Tetragonal WRuAl3 from first principles

The starting structure is that of Ru2Al3 (I4/mmm), with 1/2 of the Ru replaced by W in one ordered arrangement.

How was it computed?
The geometry is from PBE (VASP, 450 eV cutoff) under symmetry constraints. Values from the machine-learned potential PET-OMat-S and r2SCAN (VASP) follow a separate relaxation.

Computing times, on virtual CPUs of a shared server
Method | k-points | One run
PBE (VASP) | 11×11×11 | 60 s on 1 CPU
r2SCAN (VASP) | 11×11×11 | 2.1 min on 1 CPU
PET-OMat-S | n/a | under 1 s on 1 CPU
One run is the wall time to compute the 5-atom cell from scratch, at fixed geometry with those k-points, plus any analysis of its bands, orbitals and charges, which differs between methods.

A machine-learned potential finds that this structure, once disturbed, distorts and gains at least 54 meV per atom. The density of states is a broadened average over interpolated bands, and can be 20% or more from the value at the Fermi level itself.

Where are the atoms?
The crystal is tetragonal (I4mm). Its primitive cell in JSON:
{"lattice_angstrom": [[0.0, -3.1232, 0.0], [-3.1232, 0.0, 0.0], [1.5616, -1.5616, -7.4685]], "species": ["Al", "Al", "Al", "Ru", "W"], "fractional": [[0.0073, 0.9927, 0.9854], [0.7972, 0.2028, 0.4056], [0.1911, 0.8089, 0.6178], [0.6065, 0.3935, 0.787], [0.3979, 0.6021, 0.2042]]}

What does the calculation predict?
Property | Method and value
Volume per atom (Å³) | PBE gives 14.57, PET-OMat-S gives 14.61, r2SCAN gives 14.24
Density of states at E_F (states/eV per atom) | PBE gives 0.76, r2SCAN gives 0.67

It has no band gap in PBE.

What is known of its stability?
At 0 K, PET-OMat-S finds it unstable against strain.